Relaxed structures: Mg2Ga

In Mg2Ga, every Ga atom was replaced by Al, Si or Sn. Each began in the structure of Mg2Ga, and the atoms and the lattice relaxed within its symmetry.

Mg2Ga (P63/mmc), relaxed in r2SCAN (our DFT code):
{"group": "P6_3/mmc", "cell": {"a": 3.189, "c": 13.915}, "sites": [["Ga", "2c", "1/3", "2/3", 0.25], ["Mg", "4f", "1/3", "2/3", 0.5926]]}

Mg2Ga (P63/mmc), relaxed in PBEsol (our DFT code):
{"group": "P6_3/mmc", "cell": {"a": 3.179, "c": 13.919}, "sites": [["Ga", "2c", "1/3", "2/3", 0.25], ["Mg", "4f", "1/3", "2/3", 0.5921]]}

Mg2Ga (P63/mmc), relaxed in PBEsol+D3 (GPAW):
{"group": "P6_3/mmc", "cell": {"a": 3.126, "c": 13.835}, "sites": [["Ga", "2c", "1/3", "2/3", 0.25], ["Mg", "4f", "1/3", "2/3", 0.5909]]}

Mg2Ga (P63/mmc), relaxed in r2SCAN+rVV10 (our DFT code):
{"group": "P6_3/mmc", "cell": {"a": 3.179, "c": 13.886}, "sites": [["Ga", "2c", "1/3", "2/3", 0.25], ["Mg", "4f", "1/3", "2/3", 0.5925]]}

Mg2Ga (P63/mmc), relaxed in TM (VASP):
{"group": "P6_3/mmc", "cell": {"a": 3.141, "c": 13.898}, "sites": [["Ga", "2c", "1/3", "2/3", 0.25], ["Mg", "4f", "1/3", "2/3", 0.5914]]}

Mg2Ga (P63/mmc), relaxed in LDA (CP2K):
{"group": "P6_3/mmc", "cell": {"a": 3.18, "c": 13.822}, "sites": [["Ga", "2c", "1/3", "2/3", 0.25], ["Mg", "4f", "1/3", "2/3", 0.592]]}

Mg2Al (P63/mmc), relaxed in r2SCAN (our DFT code):
{"group": "P6_3/mmc", "cell": {"a": 3.066, "c": 14.856}, "sites": [["Al", "2c", "1/3", "2/3", 0.25], ["Mg", "4f", "1/3", "2/3", 0.5892]]}

Mg2Al (P63/mmc), relaxed in PBEsol (our DFT code):
{"group": "P6_3/mmc", "cell": {"a": 3.067, "c": 14.872}, "sites": [["Al", "2c", "1/3", "2/3", 0.25], ["Mg", "4f", "1/3", "2/3", 0.5891]]}

Mg2Al (P63/mmc), relaxed in PBEsol+D3 (GPAW):
{"group": "P6_3/mmc", "cell": {"a": 3.03, "c": 14.698}, "sites": [["Al", "2c", "1/3", "2/3", 0.25], ["Mg", "4f", "1/3", "2/3", 0.5887]]}

Mg2Al (P63/mmc), relaxed in r2SCAN+rVV10 (our DFT code):
{"group": "P6_3/mmc", "cell": {"a": 3.061, "c": 14.834}, "sites": [["Al", "2c", "1/3", "2/3", 0.25], ["Mg", "4f", "1/3", "2/3", 0.5891]]}

Mg2Al (P63/mmc), relaxed in TM (VASP):
{"group": "P6_3/mmc", "cell": {"a": 3.04, "c": 14.756}, "sites": [["Al", "2c", "1/3", "2/3", 0.25], ["Mg", "4f", "1/3", "2/3", 0.589]]}

Mg2Al (P63/mmc), relaxed in LDA (CP2K):
{"group": "P6_3/mmc", "cell": {"a": 3.054, "c": 14.842}, "sites": [["Al", "2c", "1/3", "2/3", 0.25], ["Mg", "4f", "1/3", "2/3", 0.589]]}

Mg2Si (P63/mmc), unstable to distortion according to a learned potential, relaxed in r2SCAN (our DFT code):
{"group": "P6_3/mmc", "cell": {"a": 3.15, "c": 13.59}, "sites": [["Mg", "4f", "1/3", "2/3", 0.5937], ["Si", "2c", "1/3", "2/3", 0.25]]}

Mg2Si (P63/mmc), unstable to distortion according to a learned potential, relaxed in PBEsol (our DFT code):
{"group": "P6_3/mmc", "cell": {"a": 3.11, "c": 13.748}, "sites": [["Mg", "4f", "1/3", "2/3", 0.5937], ["Si", "2c", "1/3", "2/3", 0.25]]}

Mg2Si (P63/mmc), unstable to distortion according to a learned potential, relaxed in PBEsol+D3 (GPAW):
{"group": "P6_3/mmc", "cell": {"a": 3.03, "c": 13.814}, "sites": [["Mg", "4f", "1/3", "2/3", 0.5922], ["Si", "2c", "1/3", "2/3", 0.25]]}

Mg2Si (P63/mmc), unstable to distortion according to a learned potential, relaxed in r2SCAN+rVV10 (our DFT code):
{"group": "P6_3/mmc", "cell": {"a": 3.143, "c": 13.577}, "sites": [["Mg", "4f", "1/3", "2/3", 0.5936], ["Si", "2c", "1/3", "2/3", 0.25]]}

Mg2Si (P63/mmc), unstable to distortion according to a learned potential, relaxed in TM (VASP):
{"group": "P6_3/mmc", "cell": {"a": 3.035, "c": 13.892}, "sites": [["Mg", "4f", "1/3", "2/3", 0.5926], ["Si", "2c", "1/3", "2/3", 0.25]]}

Mg2Si (P63/mmc), unstable to distortion according to a learned potential, relaxed in LDA (CP2K):
{"group": "P6_3/mmc", "cell": {"a": 3.146, "c": 13.504}, "sites": [["Mg", "4f", "1/3", "2/3", 0.5941], ["Si", "2c", "1/3", "2/3", 0.25]]}

Mg2Sn (P63/mmc), relaxed in r2SCAN (our DFT code):
{"group": "P6_3/mmc", "cell": {"a": 3.316, "c": 14.852}, "sites": [["Mg", "4f", "1/3", "2/3", 0.5838], ["Sn", "2c", "1/3", "2/3", 0.25]]}

Mg2Sn (P63/mmc), relaxed in PBEsol (our DFT code):
{"group": "P6_3/mmc", "cell": {"a": 3.29, "c": 14.982}, "sites": [["Mg", "4f", "1/3", "2/3", 0.5835], ["Sn", "2c", "1/3", "2/3", 0.25]]}

Mg2Sn (P63/mmc), relaxed in PBEsol+D3 (GPAW):
{"group": "P6_3/mmc", "cell": {"a": 3.255, "c": 14.745}, "sites": [["Mg", "4f", "1/3", "2/3", 0.5834], ["Sn", "2c", "1/3", "2/3", 0.25]]}

Mg2Sn (P63/mmc), relaxed in r2SCAN+rVV10 (our DFT code):
{"group": "P6_3/mmc", "cell": {"a": 3.304, "c": 14.819}, "sites": [["Mg", "4f", "1/3", "2/3", 0.5839], ["Sn", "2c", "1/3", "2/3", 0.25]]}

Mg2Sn (P63/mmc), relaxed in TM (VASP):
{"group": "P6_3/mmc", "cell": {"a": 3.262, "c": 14.881}, "sites": [["Mg", "4f", "1/3", "2/3", 0.5835], ["Sn", "2c", "1/3", "2/3", 0.25]]}

Mg2Sn (P63/mmc), relaxed in LDA (CP2K):
{"group": "P6_3/mmc", "cell": {"a": 3.281, "c": 14.936}, "sites": [["Mg", "4f", "1/3", "2/3", 0.5833], ["Sn", "2c", "1/3", "2/3", 0.25]]}

Mg2Sn (P63/mmc), held on the lattice of Mg2Ga, relaxed in r2SCAN (our DFT code):
{"group": "P6_3/mmc", "cell": {"a": 3.189, "c": 13.912}, "sites": [["Mg", "4f", "1/3", "2/3", 0.5831], ["Sn", "2c", "1/3", "2/3", 0.25]]}

Mg2Sn (P63/mmc), held on the lattice of Mg2Ga, relaxed in PBEsol (our DFT code):
{"group": "P6_3/mmc", "cell": {"a": 3.179, "c": 13.921}, "sites": [["Mg", "4f", "1/3", "2/3", 0.5828], ["Sn", "2c", "1/3", "2/3", 0.25]]}

Mg2Sn (P63/mmc), held on the lattice of Mg2Ga, relaxed in PBEsol+D3 (GPAW):
{"group": "P6_3/mmc", "cell": {"a": 3.125, "c": 13.835}, "sites": [["Mg", "4f", "1/3", "2/3", 0.5825], ["Sn", "2c", "1/3", "2/3", 0.25]]}

Mg2Sn (P63/mmc), held on the lattice of Mg2Ga, relaxed in r2SCAN+rVV10 (our DFT code):
{"group": "P6_3/mmc", "cell": {"a": 3.178, "c": 13.889}, "sites": [["Mg", "4f", "1/3", "2/3", 0.5831], ["Sn", "2c", "1/3", "2/3", 0.25]]}

Mg2Sn (P63/mmc), held on the lattice of Mg2Ga, relaxed in TM (VASP):
{"group": "P6_3/mmc", "cell": {"a": 3.141, "c": 13.899}, "sites": [["Mg", "4f", "1/3", "2/3", 0.5827], ["Sn", "2c", "1/3", "2/3", 0.25]]}

Mg2Sn (P63/mmc), held on the lattice of Mg2Ga, relaxed in LDA (CP2K):
{"group": "P6_3/mmc", "cell": {"a": 3.18, "c": 13.821}, "sites": [["Mg", "4f", "1/3", "2/3", 0.5833], ["Sn", "2c", "1/3", "2/3", 0.25]]}
